Relaxed structures: Hf3CuZn8

One point defect at a time was put into Hf3CuZn8: Zn vacancy (site 2 of 4); N interstitial. The perfect cell has 36 atoms. Its lattice was held, and the atoms relaxed.

Hf3CuZn8 (Cm), relaxed in r2SCAN:
{"group": "Cm", "cell": {"a": 8.834, "b": 5.1, "c": 8.748, "beta": 109.67}, "sites": [["Cu", "2a", 0.1278, 0.5, 0.8844], ["Hf", "2a", 0.0063, 0.5, 0.5189], ["Hf", "2a", 0.1257, 0, 0.377], ["Hf", "2a", 0.4995, 0.5, 0.9984], ["Zn", "2a", 0.0633, 0.5, 0.1921], ["Zn", "2a", 0.0637, 0, 0.6919], ["Zn", "2a", 0.3138, 0.5, 0.4414], ["Zn", "2a", 0.3144, 0, 0.9429], ["Zn", "4b", 0.3141, 0.2504, 0.692], ["Zn", "4b", 0.3146, 0.2487, 0.1922]]}

Hf3CuZn8 (Cm), relaxed in PBEsol:
{"group": "Cm", "cell": {"a": 8.777, "b": 5.068, "c": 8.702, "beta": 109.65}, "sites": [["Cu", "2a", 0.1277, 0.5, 0.8837], ["Hf", "2a", 0.0059, 0.5, 0.5179], ["Hf", "2a", 0.1255, 0, 0.3765], ["Hf", "2a", 0.4999, 0.5, 0.9994], ["Zn", "2a", 0.0633, 0.5, 0.192], ["Zn", "2a", 0.0638, 0, 0.6923], ["Zn", "2a", 0.3138, 0.5, 0.4414], ["Zn", "2a", 0.3143, 0, 0.9431], ["Zn", "4b", 0.3143, 0.2505, 0.6925], ["Zn", "4b", 0.3145, 0.2488, 0.1921]]}

A neutral Zn vacancy (site 2 of 4) in Hf3CuZn8 (Cm), 36-atom cell, relaxed in r2SCAN:
35
Lattice="-2.5501 1.4723 8.2373 0 -8.8338 0 7.6503 -4.4169 0" pbc="T T T"
Hf 5.076 -8.85 0.007
Hf 2.552 -4.388 0.007
Hf 0.019 -0.011 0.042
Zn 2.515 -7.412 0.472
Zn 5.118 -2.955 0.476
Zn 0.027 -2.889 0.472
Cu 5.048 -5.917 0.936
Cu -0.003 -5.83 0.936
Cu 2.586 -1.493 0.912
Zn 5.111 -10.311 2.534
Zn 3.812 -8.111 2.533
Zn 6.372 -8.081 2.511
Zn 2.534 -5.894 2.511
Zn 1.28 -3.662 2.533
Zn 3.835 -3.687 2.534
Zn 1.246 -8.121 2.68
Zn 6.407 -3.699 2.654
Zn 0.006 -1.436 2.68
Hf -0.001 -5.872 3.946
Hf 5.084 -5.897 3.946
Hf 2.569 -1.483 3.974
Zn 5.106 -8.827 4.6
Zn 2.547 -4.425 4.6
Hf 2.573 -7.349 5.139
Hf 0 -2.97 5.139
Hf 5.08 -2.933 5.139
Zn -0.003 -7.384 6.531
Zn -1.257 -0.722 6.531
Zn 1.259 -0.727 6.565
Zn 3.82 -9.577 6.658
Zn 5.102 -7.347 6.672
Zn -1.267 -5.161 6.659
Zn 1.264 -5.162 6.672
Zn 3.836 -5.156 6.659
Zn 2.553 -2.936 6.658

A neutral Zn vacancy (site 2 of 4) in Hf3CuZn8 (Cm), 36-atom cell, relaxed in PBEsol:
35
Lattice="-2.5338 1.4629 8.195 0 -8.7775 0 7.6015 -4.3887 0" pbc="T T T"
Hf 5.045 -8.793 -0.001
Hf 2.536 -4.361 -0.001
Hf 0.016 -0.009 0.035
Zn 2.497 -7.379 0.467
Zn 0.038 -2.862 0.467
Zn 5.081 -2.933 0.47
Cu 5.022 -5.878 0.941
Cu 0 -5.799 0.941
Cu 2.569 -1.483 0.906
Zn 5.084 -10.244 2.516
Zn 3.786 -8.063 2.516
Zn 6.328 -8.024 2.491
Zn 2.511 -5.857 2.491
Zn 3.812 -3.67 2.516
Zn 1.274 -3.636 2.516
Zn 6.365 -3.675 2.645
Zn 1.235 -8.068 2.673
Zn 0.003 -1.425 2.673
Hf 5.047 -5.861 3.937
Hf -0.002 -5.829 3.937
Hf 2.557 -1.476 3.961
Zn 5.074 -8.77 4.577
Zn 2.531 -4.398 4.577
Hf 2.563 -7.299 5.117
Hf 0.001 -2.958 5.117
Hf 5.039 -2.909 5.117
Zn -0.003 -7.337 6.482
Zn -1.249 -0.717 6.482
Zn 1.25 -0.721 6.517
Zn 3.795 -9.513 6.627
Zn 5.072 -7.301 6.643
Zn -1.261 -5.129 6.629
Zn 1.257 -5.13 6.643
Zn 3.811 -5.121 6.629
Zn 2.534 -2.919 6.627

A neutral N interstitial in Hf3CuZn8 (Cm), 36-atom cell, relaxed in r2SCAN:
37
Lattice="-2.5501 1.4723 8.2373 0 -8.8338 0 7.6503 -4.4169 0" pbc="T T T"
Hf 5.051 -8.809 0.015
Hf 7.611 -4.421 0.044
Zn 5.158 -11.694 0.481
Zn 2.419 -7.375 0.503
Zn -0.017 -2.96 0.472
Cu -0.082 -5.708 0.733
Cu 2.469 -10.237 1.027
Cu 5.27 -6.05 1.142
Zn 4.867 -10.279 2.494
Zn 1.233 -8.139 2.549
Zn 6.317 -8.094 2.525
Zn 2.59 -5.855 2.457
Zn 6.251 -3.865 2.507
Zn 3.798 -3.672 2.49
Zn 1.302 -3.625 2.469
Zn 3.768 -8.027 2.591
Zn -0.006 -1.52 2.61
Hf -0.211 -5.988 3.633
Hf 2.494 -10.264 4.039
Hf 5.091 -5.929 4.072
Zn 5.077 -8.844 4.596
Zn 2.76 -4.274 4.597
Zn -0.052 0.021 4.617
N 1.055 -5.25 4.993
Hf 2.346 -7.098 5.124
Hf 0.113 -3.199 5.129
Hf 5.083 -11.757 5.155
Zn 1.251 -9.539 6.649
Zn 3.757 -9.5 6.628
Zn 5.074 -7.342 6.618
Zn -0.073 -7.377 6.743
Zn -1.354 -5.169 6.712
Zn 3.853 -5.107 6.722
Zn 2.578 -2.87 6.697
Zn -1.284 -0.769 6.669
Zn 1.355 -5.062 7.023
Hf -0.007 -2.892 8.236

A neutral N interstitial in Hf3CuZn8 (Cm), 36-atom cell, relaxed in PBEsol:
37
Lattice="-2.5338 1.4629 8.195 0 -8.7775 0 7.6015 -4.3887 0" pbc="T T T"
Hf 5.024 -8.758 0.013
Hf 7.567 -4.392 0.031
Zn 5.13 -11.621 0.476
Zn 2.401 -7.334 0.503
Zn -0.018 -2.941 0.472
Cu -0.075 -5.708 0.732
Cu 2.454 -10.193 1.021
Cu 5.197 -5.974 1.132
Zn 4.831 -10.211 2.48
Zn 1.222 -8.086 2.535
Zn 6.27 -8.036 2.506
Zn 2.555 -5.818 2.455
Zn 6.216 -3.838 2.49
Zn 3.774 -3.653 2.467
Zn 1.286 -3.612 2.467
Zn 3.741 -7.971 2.576
Zn -0.002 -1.51 2.589
Hf -0.219 -5.95 3.62
Hf 2.478 -10.198 4.022
Hf 5.059 -5.888 4.05
Zn 5.047 -8.782 4.57
Zn 2.747 -4.244 4.571
Zn -0.048 0.02 4.592
N 1.051 -5.214 4.988
Hf 5.056 -11.68 5.128
Hf 2.333 -7.047 5.104
Hf 0.117 -3.179 5.107
Zn 1.244 -9.48 6.618
Zn 3.736 -9.439 6.589
Zn 5.044 -7.296 6.586
Zn -1.272 -0.762 6.635
Zn -0.064 -7.324 6.698
Zn -1.334 -5.135 6.665
Zn 3.832 -5.075 6.682
Zn 2.564 -2.853 6.663
Zn 1.355 -5.028 7.005
Hf -0.013 -2.876 8.193
